Relaxed structures: HfSi

Films of HfSi with (001) faces were cut to different thicknesses. Each has the bulk's composition, and bare surfaces. The in-plane lattice was held at the bulk's, and all atoms relaxed.

The (001) surface of HfSi (Pnma), 5.2 Å film, relaxed in PBEsol (GPAW):
8
Lattice="6.8418 0 0 0 3.7649 0 0 0 17.0591" pbc="T T F"
Si 0.256 0.941 6.409
Hf 2.27 2.824 6.764
Si 6.567 2.824 7.807
Hf 4.59 0.941 7.892
Hf 1.17 0.941 9.167
Si 3.146 2.824 9.252
Hf 5.691 2.824 10.295
Si 3.677 0.941 10.65
